Relaxed structures: BaTiO3

In BaTiO3, every Ba atom was replaced by Ca, Sr or Sn. Each began in the structure of BaTiO3, and the atoms and the lattice relaxed within its symmetry.

CaTiO3 (P4mm), unstable to distortion according to a learned potential, relaxed in PBEsol (GPAW):
{"group": "P4mm", "cell": {"a": 3.817, "c": 4.006}, "sites": [["Ca", "1a", 0, 0, 0.8773], ["O", "1b", 0.5, 0.5, 0.985], ["O", "2c", 0, 0.5, 0.5063], ["Ti", "1b", 0.5, 0.5, 0.4347]]}

SrTiO3 (Pm), held on the lattice of BaTiO3, relaxed in PBEsol (GPAW):
{"group": "Pm", "cell": {"a": 3.969, "b": 3.969, "c": 4.05, "beta": 90.01}, "sites": [["O", "1a", 0.4916, 0, 0.4797], ["O", "1b", 0.4937, 0.5, 0.9823], ["O", "1b", 0.9908, 0.5, 0.4802], ["Sr", "1a", 0.011, 0, 0.931], ["Ti", "1b", 0.513, 0.5, 0.4365]]}
